Relaxed structures: CdZn3Te4

One point defect at a time was put into CdZn3Te4: Zn vacancy (site 1 of 2); Te vacancy (next to 2 Cd and 2 Zn). The perfect cell has 32 atoms. Its lattice was held, and the atoms relaxed.

CdZn3Te4 (Pmm2), relaxed in WC (SIESTA):
{"group": "Pmm2", "cell": {"a": 4.406, "b": 8.829, "c": 6.232}, "sites": [["Cd", "1d", 0.5, 0.5, 0.0005], ["Te", "1a", 0, 0, 0.7577], ["Te", "1b", 0, 0.5, 0.7228], ["Te", "2h", 0.5, 0.2392, 0.2588], ["Zn", "1c", 0.5, 0, 0.0008], ["Zn", "2g", 0, 0.242, 0.5003]]}

A neutral Zn vacancy (site 1 of 2) in CdZn3Te4 (Pmm2), 32-atom cell, relaxed in r2SCAN (VASP):
31
Lattice="-8.786 0 -6.2207 8.786 0 -6.2207 0 -8.8169 -6.2207" pbc="T T T"
Te 0 -8.739 -17.094
Te -2.089 -6.735 -14.152
Te 2.089 -6.735 -14.152
Zn -2.202 -8.763 -12.485
Zn 2.202 -8.763 -12.485
Cd -2.217 -4.485 -12.509
Cd 2.217 -4.485 -12.509
Te 0 -8.814 -10.954
Te -4.398 -8.79 -10.935
Te 4.398 -8.79 -10.935
Te -4.4 -4.407 -10.702
Te 0 -4.415 -10.739
Te 4.4 -4.407 -10.702
Zn 0 -2.097 -9.401
Zn -4.441 -6.668 -9.265
Zn 0 -6.686 -9.341
Zn 4.441 -6.668 -9.265
Zn -4.393 -2.111 -9.331
Zn 4.393 -2.111 -9.331
Te -2.189 -6.714 -7.812
Te 2.189 -6.714 -7.812
Te -6.602 -2.102 -7.835
Te -2.182 -2.096 -7.835
Te 2.182 -2.096 -7.835
Te 6.602 -2.102 -7.835
Cd -2.108 -4.395 -6.17
Cd 2.108 -4.395 -6.17
Zn -6.645 -0.004 -6.183
Zn 6.645 -0.004 -6.183
Te 0 -4.537 -4.341
Zn 0 -2.19 -3.183

A neutral Zn vacancy (site 1 of 2) in CdZn3Te4 (Pmm2), 32-atom cell, relaxed in PBEsol (VASP):
31
Lattice="-8.7155 0 -6.1745 8.7155 0 -6.1745 0 -8.7431 -6.1745" pbc="T T T"
Te 0 -8.612 -16.928
Te -2.022 -6.672 -14.087
Te 2.022 -6.672 -14.087
Zn -2.184 -8.669 -12.4
Zn 2.184 -8.669 -12.4
Cd -2.195 -4.457 -12.425
Cd 2.195 -4.457 -12.425
Te -4.363 -8.722 -10.857
Te 0 -8.736 -10.873
Te 4.363 -8.722 -10.857
Te 0 -4.367 -10.663
Te -4.363 -4.382 -10.634
Te 4.363 -4.382 -10.634
Zn 0 -6.62 -9.264
Zn -4.357 -2.111 -9.264
Zn 0 -2.064 -9.325
Zn 4.357 -2.111 -9.264
Zn -4.413 -6.624 -9.199
Zn 4.413 -6.624 -9.199
Te -6.552 -2.086 -7.774
Te -2.162 -2.079 -7.769
Te 2.162 -2.079 -7.769
Te 6.552 -2.086 -7.774
Te -2.178 -6.653 -7.749
Te 2.178 -6.653 -7.749
Cd -2.077 -4.357 -6.114
Cd 2.077 -4.357 -6.114
Zn -6.604 -0.004 -6.127
Zn 6.604 -0.004 -6.127
Te 0 -4.542 -4.275
Zn 0 -2.174 -3.16

A neutral Zn vacancy (site 1 of 2) in CdZn3Te4 (Pmm2), 32-atom cell, relaxed in WC (SIESTA):
31
Lattice="-8.8129 0 -6.2324 8.8129 0 -6.2324 0 -8.8289 -6.2324" pbc="T T T"
Te 0 -8.636 -17.049
Te -1.999 -6.726 -14.241
Te 1.999 -6.726 -14.241
Zn -2.211 -8.744 -12.526
Zn 2.211 -8.744 -12.526
Cd -2.223 -4.515 -12.54
Cd 2.223 -4.515 -12.54
Te -4.412 -8.801 -10.96
Te 4.412 -8.801 -10.96
Te 0 -4.405 -10.782
Te -4.414 -4.426 -10.749
Te 4.414 -4.426 -10.749
Zn 0 -6.682 -9.351
Zn 0 -2.07 -9.426
Zn -4.479 -6.685 -9.273
Zn 4.479 -6.685 -9.273
Zn -4.41 -2.13 -9.349
Zn 4.41 -2.13 -9.349
Te -2.207 -6.708 -7.814
Te 2.207 -6.708 -7.814
Te -6.633 -2.123 -7.837
Te -2.183 -2.11 -7.838
Te 2.183 -2.11 -7.838
Te 6.633 -2.123 -7.837
Cd -2.097 -4.399 -6.165
Cd 2.097 -4.399 -6.165
Zn -6.693 -0.009 -6.176
Zn 6.693 -0.009 -6.176
Te 0 0.001 -4.744
Te 0 -4.63 -4.314
Zn 0 -2.219 -3.202

A neutral Te vacancy (next to 2 Cd and 2 Zn) in CdZn3Te4 (Pmm2), 32-atom cell, relaxed in r2SCAN (VASP):
{"group": "Fmm2", "cell": {"a": 17.572, "b": 17.634, "c": 12.441}, "sites": [["Cd", "8d", 0.0793, 0, 0.2732], ["Cd", "8d", 0.1303, 0, 0.754], ["Te", "4a", 0, 0, 0.887], ["Te", "8b", 0.25, 0.25, 0.3707], ["Te", "8c", 0, 0.2477, 0.8631], ["Te", "8d", 0.234, 0, 0.3781], ["Te", "16e", 0.1246, 0.125, 0.1206], ["Te", "16e", 0.127, 0.1304, 0.6183], ["Zn", "8c", 0, 0.1292, 0.0004], ["Zn", "8c", 0, 0.1547, 0.5178], ["Zn", "16e", 0.1282, 0.2464, 0.2435], ["Zn", "16e", 0.2472, 0.1249, 0.9947]]}

A neutral Te vacancy (next to 2 Cd and 2 Zn) in CdZn3Te4 (Pmm2), 32-atom cell, relaxed in PBEsol (VASP):
{"group": "Fmm2", "cell": {"a": 17.431, "b": 17.486, "c": 12.349}, "sites": [["Cd", "8d", 0.0795, 0, 0.2738], ["Cd", "8d", 0.1305, 0, 0.7538], ["Te", "4a", 0, 0, 0.8865], ["Te", "8b", 0.25, 0.25, 0.3712], ["Te", "8c", 0, 0.2476, 0.8627], ["Te", "8d", 0.2333, 0, 0.3773], ["Te", "16e", 0.1244, 0.1237, 0.1212], ["Te", "16e", 0.1275, 0.1304, 0.6188], ["Zn", "8c", 0, 0.1292, 0.0001], ["Zn", "8c", 0, 0.1533, 0.517], ["Zn", "16e", 0.1283, 0.2457, 0.2433], ["Zn", "16e", 0.2471, 0.1247, 0.9946]]}

A neutral Te vacancy (next to 2 Cd and 2 Zn) in CdZn3Te4 (Pmm2), 32-atom cell, relaxed in WC (SIESTA):
{"group": "Fmm2", "cell": {"a": 17.626, "b": 17.658, "c": 12.465}, "sites": [["Cd", "8d", 0.0783, 0, 0.2748], ["Cd", "8d", 0.1293, 0, 0.7555], ["Te", "4a", 0, 0, 0.8877], ["Te", "8b", 0.25, 0.25, 0.372], ["Te", "8c", 0, 0.2476, 0.8615], ["Te", "8d", 0.233, 0, 0.3742], ["Te", "16e", 0.1245, 0.1224, 0.122], ["Te", "16e", 0.1279, 0.1294, 0.6195], ["Zn", "8c", 0, 0.1303, 0.001], ["Zn", "8c", 0, 0.1529, 0.5167], ["Zn", "16e", 0.1291, 0.2455, 0.2424], ["Zn", "16e", 0.2469, 0.1236, 0.9939]]}
